Relaxed structures: Sn2Pt2S4Te3Se

In a sheet of Sn2Pt2S4Te3Se, every Sn atom was replaced by Ti, Zr or Nb. Each began in the structure of Sn2Pt2S4Te3Se, and the atoms and the in-plane lattice relaxed within its symmetry.

A sheet of Ti2Pt2S4Te3Se, relaxed in PBEsol (VASP):
12
Lattice="6.8987 0.0356 0 -3.3941 6.0061 0 0 0 16.5377" pbc="T T F"
Te 0.003 2.017 6.6
Te 1.772 5.028 6.629
S 3.418 2.059 6.77
S -1.732 5.038 6.77
Pt 3.299 0.105 8.173
Pt 5.043 3.131 8.19
Ti 1.985 2.848 8.394
Ti -3.129 5.89 8.394
S 5.14 1.05 9.339
S -0.001 4.044 9.339
Se 1.736 1.011 10.048
Te 3.492 4.03 10.281

A sheet of Zr2Pt2S4Te3Se, relaxed in PBEsol (VASP):
12
Lattice="7.0808 0.0707 0 -3.4541 6.1815 0 0 0 16.6168" pbc="T T F"
Te -0.039 2.112 6.574
Te 1.779 5.235 6.593
S 3.598 2.102 6.786
S -1.679 5.14 6.786
Pt 3.382 0.127 8.189
Pt 5.192 3.255 8.212
Zr 2.045 2.967 8.463
Zr -3.201 6.059 8.463
S 5.192 1.155 9.377
S -0.066 4.227 9.377
Se 1.862 1.009 10.163
Te 3.695 4.123 10.414

A sheet of Nb2Pt2S4Te3Se, relaxed in PBEsol (VASP):
12
Lattice="6.9732 0.0423 0 -3.4253 6.0741 0 0 0 16.5893" pbc="T T F"
Te -0.03 2.061 6.651
S 3.454 2.092 6.738
S -1.753 5.096 6.738
Te 1.791 5.092 6.704
Pt 3.309 0.124 8.225
Pt 5.043 3.205 8.212
Nb 2.007 2.82 8.408
Nb -3.103 5.99 8.408
S 5.226 1.077 9.322
S 0.009 4.061 9.322
Se 1.829 0.983 10.169
Te 3.505 4.098 10.338

A sheet of Ti2Pt2S4Te3Se, held on the lattice of Sn2Pt2S4Te3Se, relaxed in PBEsol (VASP):
12
Lattice="7.4571 -0.0136 0 -3.7141 6.4664 0 0 0 16.2469" pbc="T T F"
Te -0.042 2.18 6.574
Te 1.858 5.39 6.615
S 3.692 2.175 6.817
S -1.897 5.408 6.817
Pt 3.628 0.051 8.04
Pt 5.495 3.281 8.069
Ti 2.06 3.04 8.274
Ti -3.459 6.395 8.274
S 5.542 1.081 9.096
S -0.029 4.345 9.096
Se 1.865 1.074 9.798
Te 3.744 4.296 10.011
